Relaxed structures: Zn2SeTe

One point defect at a time was put into Zn2SeTe: Te-on-Zn antisite (next to 1 Se and 3 Te); Te-on-Zn antisite (next to 3 Se and 1 Te); Zn-on-Te antisite. The perfect cell has 28 atoms. Its lattice was held, and the atoms relaxed.

A neutral Te-on-Zn antisite (next to 1 Se and 3 Te) in Zn2SeTe (R3m), 28-atom cell, relaxed in HSE06:
28
Lattice="-6.2905 1.2106 -6.8423 4.1937 4.8425 -6.8423 2.0968 -6.0531 -6.8423" pbc="T T T"
Zn -0.703 1.206 -16.646
Se -0.784 -1.232 -15.975
Te -2.11 2.002 -13.989
Zn -0.686 -1.344 -13.54
Zn 1.504 2.416 -13.498
Zn 3.473 -1.259 -13.407
Te 1.323 -0.017 -12.602
Te -0.704 -3.721 -12.507
Te 5.597 -0.009 -12.511
Te -2.764 -0.218 -12.384
Te -0.517 3.707 -12.407
Zn 1.233 -0.004 -9.964
Zn -0.741 -3.602 -9.851
Zn 3.358 -3.575 -9.922
Se 3.363 1.269 -9.801
Zn -2.863 0.072 -9.714
Zn -0.765 3.665 -9.735
Se -2.814 -2.374 -9.111
Se 1.319 -2.368 -9.096
Se -4.98 1.241 -9.134
Se -0.757 1.256 -9.102
Se 1.336 4.892 -9.066
Zn 1.354 -2.444 -6.651
Zn -4.942 1.248 -6.703
Zn -0.602 1.313 -6.634
Te -0.655 -1.121 -5.733
Te 1.476 2.41 -5.631
Zn -0.809 -1.092 -3.094

A neutral Te-on-Zn antisite (next to 1 Se and 3 Te) in Zn2SeTe (R3m), 28-atom cell, relaxed in PBEsol:
28
Lattice="-6.2128 1.1957 -6.7583 4.1419 4.7826 -6.7583 2.0709 -5.9783 -6.7583" pbc="T T T"
Zn -0.686 1.183 -16.313
Se -0.775 -1.256 -15.783
Te -2.108 1.994 -13.968
Zn -0.691 -1.348 -13.377
Zn 1.5 2.391 -13.327
Zn 3.453 -1.251 -13.213
Te 1.305 -0.032 -12.457
Te -0.674 -3.687 -12.339
Te 5.536 -0.015 -12.279
Te -0.512 3.657 -12.272
Te -2.733 -0.199 -12.25
Zn 3.315 -3.545 -9.805
Zn 1.172 -0.014 -9.842
Se 3.26 1.285 -9.799
Zn -0.718 -3.546 -9.717
Zn -2.849 0.085 -9.608
Zn -0.746 3.614 -9.635
Se -2.751 -2.324 -8.998
Se 1.316 -2.342 -8.974
Se -4.939 1.233 -9.008
Se -0.766 1.242 -8.989
Se 1.302 4.852 -8.927
Zn 1.347 -2.44 -6.55
Zn -4.881 1.236 -6.598
Zn -0.568 1.309 -6.56
Te -0.633 -1.097 -5.655
Te 1.532 2.34 -5.577
Zn -0.831 -1.04 -3.044

A neutral Te-on-Zn antisite (next to 1 Se and 3 Te) in Zn2SeTe (R3m), 28-atom cell, relaxed in r2SCAN:
28
Lattice="-6.2546 1.2037 -6.8062 4.1697 4.8148 -6.8062 2.0849 -6.0185 -6.8062" pbc="T T T"
Zn -0.702 1.198 -16.491
Se -0.779 -1.247 -15.892
Te -2.11 2.001 -13.993
Zn -0.689 -1.347 -13.472
Zn 1.508 2.408 -13.423
Zn 3.465 -1.253 -13.324
Te 1.314 -0.024 -12.548
Te -0.688 -3.701 -12.435
Te 5.571 -0.017 -12.41
Te -2.752 -0.215 -12.326
Te -0.506 3.687 -12.344
Zn 3.338 -3.565 -9.867
Zn 1.199 -0.011 -9.921
Zn -0.727 -3.576 -9.793
Se 3.303 1.283 -9.799
Zn -2.856 0.076 -9.67
Zn -0.753 3.642 -9.692
Se -2.781 -2.352 -9.06
Se -4.96 1.232 -9.073
Se -0.762 1.25 -9.055
Se 1.32 -2.355 -9.041
Se 1.324 4.874 -9.005
Zn -4.909 1.24 -6.652
Zn 1.355 -2.449 -6.607
Zn -0.59 1.31 -6.607
Te -0.638 -1.109 -5.706
Te 1.484 2.386 -5.602
Zn -0.818 -1.063 -3.08

A neutral Te-on-Zn antisite (next to 3 Se and 1 Te) in Zn2SeTe (R3m), 28-atom cell, relaxed in HSE06:
{"group": "R3", "cell": {"a": 11.095, "c": 20.527}, "sites": [["Se", "3a", 0, 0, 0.7329], ["Se", "9b", 0.0467, 0.2404, 0.4009], ["Se", "9b", 0.1179, 0.7209, 0.7267], ["Te", "3a", 0, 0, 0.0625], ["Te", "3a", 0, 0, 0.2364], ["Te", "9b", 0.0496, 0.2403, 0.9], ["Te", "9b", 0.1496, 0.7217, 0.2303], ["Zn", "3a", 0, 0, 0.6125], ["Zn", "9b", 0.0402, 0.2307, 0.7724], ["Zn", "9b", 0.0459, 0.2317, 0.2816], ["Zn", "9b", 0.1386, 0.7176, 0.6069], ["Zn", "9b", 0.1497, 0.7115, 0.103]]}

A neutral Te-on-Zn antisite (next to 3 Se and 1 Te) in Zn2SeTe (R3m), 28-atom cell, relaxed in PBEsol:
{"group": "R3", "cell": {"a": 10.958, "c": 20.275}, "sites": [["Se", "3a", 0, 0, 0.6477], ["Se", "9b", 0.0552, 0.7817, 0.3207], ["Se", "9b", 0.1397, 0.4266, 0.647], ["Te", "3a", 0, 0, 0.1475], ["Te", "3a", 0, 0, 0.3196], ["Te", "9b", 0.0557, 0.8168, 0.8173], ["Te", "9b", 0.1427, 0.4263, 0.1471], ["Zn", "3a", 0, 0, 0.768], ["Zn", "9b", 0.0445, 0.8166, 0.9446], ["Zn", "9b", 0.0512, 0.8052, 0.4404], ["Zn", "9b", 0.1423, 0.4362, 0.2747], ["Zn", "9b", 0.1483, 0.4359, 0.7663]]}

A neutral Te-on-Zn antisite (next to 3 Se and 1 Te) in Zn2SeTe (R3m), 28-atom cell, relaxed in r2SCAN:
{"group": "R3", "cell": {"a": 11.032, "c": 20.419}, "sites": [["Se", "3a", 0, 0, 0.7329], ["Se", "9b", 0.0461, 0.2405, 0.4009], ["Se", "9b", 0.1156, 0.7214, 0.7266], ["Te", "3a", 0, 0, 0.0626], ["Te", "3a", 0, 0, 0.2368], ["Te", "9b", 0.0497, 0.2403, 0.9001], ["Te", "9b", 0.1499, 0.722, 0.2302], ["Zn", "3a", 0, 0, 0.6125], ["Zn", "9b", 0.0401, 0.2305, 0.7726], ["Zn", "9b", 0.0459, 0.232, 0.2817], ["Zn", "9b", 0.1384, 0.7178, 0.6068], ["Zn", "9b", 0.1496, 0.7108, 0.1029]]}

A neutral Zn-on-Te antisite in Zn2SeTe (R3m), 28-atom cell, relaxed in HSE06:
{"group": "R3", "cell": {"a": 11.095, "c": 20.527}, "sites": [["Se", "3a", 0, 0, 0.7318], ["Se", "9b", 0.0482, 0.2379, 0.4042], ["Se", "9b", 0.1395, 0.7159, 0.7252], ["Te", "9b", 0.0618, 0.2521, 0.8969], ["Te", "9b", 0.1461, 0.7295, 0.2309], ["Zn", "3a", 0, 0, 0.0977], ["Zn", "3a", 0, 0, 0.2112], ["Zn", "3a", 0, 0, 0.611], ["Zn", "9b", 0.0402, 0.2131, 0.2873], ["Zn", "9b", 0.0542, 0.2412, 0.7667], ["Zn", "9b", 0.1388, 0.7167, 0.1015], ["Zn", "9b", 0.1467, 0.7263, 0.6067]]}

A neutral Zn-on-Te antisite in Zn2SeTe (R3m), 28-atom cell, relaxed in PBEsol:
{"group": "R3", "cell": {"a": 10.958, "c": 20.275}, "sites": [["Se", "3a", 0, 0, 0.6486], ["Se", "9b", 0.0487, 0.8076, 0.3223], ["Se", "9b", 0.1442, 0.4289, 0.6435], ["Te", "9b", 0.0649, 0.8134, 0.8163], ["Te", "9b", 0.1427, 0.4126, 0.1507], ["Zn", "3a", 0, 0, 0.1701], ["Zn", "3a", 0, 0, 0.2835], ["Zn", "3a", 0, 0, 0.7696], ["Zn", "9b", 0.0502, 0.8058, 0.9458], ["Zn", "9b", 0.0613, 0.8144, 0.4414], ["Zn", "9b", 0.1458, 0.425, 0.2809], ["Zn", "9b", 0.1677, 0.4628, 0.7608]]}

A neutral Zn-on-Te antisite in Zn2SeTe (R3m), 28-atom cell, relaxed in r2SCAN:
{"group": "R3", "cell": {"a": 11.032, "c": 20.419}, "sites": [["Se", "3a", 0, 0, 0.7319], ["Se", "9b", 0.0482, 0.2377, 0.4035], ["Se", "9b", 0.1406, 0.7156, 0.7255], ["Te", "9b", 0.0621, 0.2523, 0.8968], ["Te", "9b", 0.146, 0.7297, 0.231], ["Zn", "3a", 0, 0, 0.1002], ["Zn", "3a", 0, 0, 0.2132], ["Zn", "3a", 0, 0, 0.6111], ["Zn", "9b", 0.0394, 0.2094, 0.2864], ["Zn", "9b", 0.0542, 0.2415, 0.7665], ["Zn", "9b", 0.1388, 0.7165, 0.1014], ["Zn", "9b", 0.1471, 0.7266, 0.6068]]}
